Relaxed structures: Tl3VO4

A uniaxial stress strained Tl3VO4 along [100]. Positive strain is tensile. The atoms and the rest of the lattice relaxed, so that the only stress is the imposed one.

Tl3VO4 (Imm2), relaxed in r2SCAN:
{"group": "Imm2", "cell": {"a": 5.881, "b": 8.235, "c": 6.495}, "sites": [["O", "4c", 0.2455, 0.5, 0.8142], ["O", "4d", 0, 0.3289, 0.1091], ["Tl", "2a", 0, 0, 0.0032], ["Tl", "4d", 0, 0.235, 0.4758], ["V", "2b", 0, 0.5, 0.9609]]}

Tl3VO4 (Imm2), -1.5% uniaxial strain along [100], relaxed in r2SCAN:
{"group": "Imm2", "cell": {"a": 5.792, "b": 8.28, "c": 6.532}, "sites": [["O", "4c", 0.2479, 0.5, 0.8151], ["O", "4d", 0, 0.3294, 0.1087], ["Tl", "2a", 0, 0, 0.0039], ["Tl", "4d", 0, 0.2362, 0.4745], ["V", "2b", 0, 0.5, 0.9619]]}

Tl3VO4 (Imm2), -1.5% uniaxial strain along [100], relaxed in PBEsol:
{"group": "Imm2", "cell": {"a": 5.76, "b": 8.196, "c": 6.465}, "sites": [["O", "4c", 0.249, 0.5, 0.8133], ["O", "4d", 0, 0.3274, 0.11], ["Tl", "2a", 0, 0, 0.9998], ["Tl", "4d", 0, 0.2356, 0.4771], ["V", "2b", 0, 0.5, 0.9617]]}

Tl3VO4 (Imm2), -0.75% uniaxial strain along [100], relaxed in r2SCAN:
{"group": "Imm2", "cell": {"a": 5.836, "b": 8.258, "c": 6.514}, "sites": [["O", "4c", 0.2467, 0.5, 0.8146], ["O", "4d", 0, 0.3291, 0.1089], ["Tl", "2a", 0, 0, 0.0035], ["Tl", "4d", 0, 0.2356, 0.4751], ["V", "2b", 0, 0.5, 0.9614]]}

Tl3VO4 (Imm2), -0.75% uniaxial strain along [100], relaxed in PBEsol:
{"group": "Imm2", "cell": {"a": 5.804, "b": 8.177, "c": 6.44}, "sites": [["O", "4c", 0.2478, 0.5, 0.8127], ["O", "4d", 0, 0.3273, 0.1102], ["Tl", "2a", 0, 0, 0.9993], ["Tl", "4d", 0, 0.2346, 0.4779], ["V", "2b", 0, 0.5, 0.9611]]}

Tl3VO4 (Imm2), +0.75% uniaxial strain along [100], relaxed in r2SCAN:
{"group": "Imm2", "cell": {"a": 5.924, "b": 8.211, "c": 6.481}, "sites": [["O", "4c", 0.2442, 0.5, 0.8138], ["O", "4d", 0, 0.3286, 0.1093], ["Tl", "2a", 0, 0, 0.0031], ["Tl", "4d", 0, 0.2346, 0.4762], ["V", "2b", 0, 0.5, 0.9605]]}

Tl3VO4 (Imm2), +0.75% uniaxial strain along [100], relaxed in PBEsol:
{"group": "Imm2", "cell": {"a": 5.891, "b": 8.143, "c": 6.396}, "sites": [["O", "4c", 0.2453, 0.5, 0.8114], ["O", "4d", 0, 0.3269, 0.1108], ["Tl", "2a", 0, 0, 0.9984], ["Tl", "4d", 0, 0.2331, 0.4797], ["V", "2b", 0, 0.5, 0.9601]]}

Tl3VO4 (Imm2), +1.5% uniaxial strain along [100], relaxed in r2SCAN:
{"group": "Imm2", "cell": {"a": 5.968, "b": 8.194, "c": 6.462}, "sites": [["O", "4c", 0.2429, 0.5, 0.8133], ["O", "4d", 0, 0.3283, 0.1095], ["Tl", "2a", 0, 0, 0.0028], ["Tl", "4d", 0, 0.234, 0.4768], ["V", "2b", 0, 0.5, 0.9601]]}

Tl3VO4 (Imm2), +1.5% uniaxial strain along [100], relaxed in PBEsol:
{"group": "Imm2", "cell": {"a": 5.935, "b": 8.124, "c": 6.377}, "sites": [["O", "4c", 0.244, 0.5, 0.8109], ["O", "4d", 0, 0.3267, 0.111], ["Tl", "2a", 0, 0, 0.9981], ["Tl", "4d", 0, 0.2324, 0.4803], ["V", "2b", 0, 0.5, 0.9596]]}

Tl3VO4 (Imm2), +1.5% uniaxial strain along [100], other dimensions held, relaxed in r2SCAN:
{"group": "Imm2", "cell": {"a": 5.968, "b": 8.235, "c": 6.496}, "sites": [["O", "4c", 0.243, 0.5, 0.8144], ["O", "4d", 0, 0.3291, 0.1091], ["Tl", "2a", 0, 0, 0.0051], ["Tl", "4d", 0, 0.2337, 0.4748], ["V", "2b", 0, 0.5, 0.9605]]}

Tl3VO4 (Imm2), +1.5% uniaxial strain along [100], other dimensions held, relaxed in PBEsol:
{"group": "Imm2", "cell": {"a": 5.935, "b": 8.162, "c": 6.415}, "sites": [["O", "4c", 0.2442, 0.5, 0.8122], ["O", "4d", 0, 0.3274, 0.1105], ["Tl", "2a", 0, 0, 0.0008], ["Tl", "4d", 0, 0.2322, 0.4779], ["V", "2b", 0, 0.5, 0.9601]]}
